N2OBr (R-3m)

N2OBr was derived from N2OI (R-3m; itself made from Bi2TeI by substitution) by replacing I by Br.

How was it computed?
rev-vdW-DF2: plane-wave DFT (VASP), gave the structure

Computing times, on virtual CPUs of a shared server
Method | k-points | One run
rev-vdW-DF2 (VASP) | 13×13×13 | 3 min on 4 CPUs
One run is the wall time to compute the 8-atom cell from scratch, at fixed geometry with those k-points, plus any analysis of its bands, orbitals and charges, which differs between methods.

A machine-learned potential finds that this structure, once disturbed, distorts and gains at least 1362 meV per atom. The density of states is a broadened average over interpolated bands, and can be 20% or more from the value at the Fermi level itself. The formation energy's elemental references include the Br2 molecule.

Where are the atoms?
{"space_group": "R-3m (No. 166, hexagonal axes)", "abc_angstrom": [2.982, 2.982, 44.494], "angles": [90, 90, 120], "sites": [["N", "6c", 0, 0, 0.484], ["N", "6c", 0, 0, 0.3333], ["O", "6c", 0, 0, 0.1896], ["Br", "6c", 0, 0, 0.0737]]}

What does the calculation predict?
Method | Formation energy (eV/atom) | Volume per atom (Å³) | Density of states at E_F (states/eV per atom)
rev-vdW-DF2 | 1.548 | 14.27 | 0.54

It has no band gap in rev-vdW-DF2, and the states at the Fermi level are mainly Br p and N p.

What is known of its stability?
In rev-vdW-DF2 it is unstable against its elements.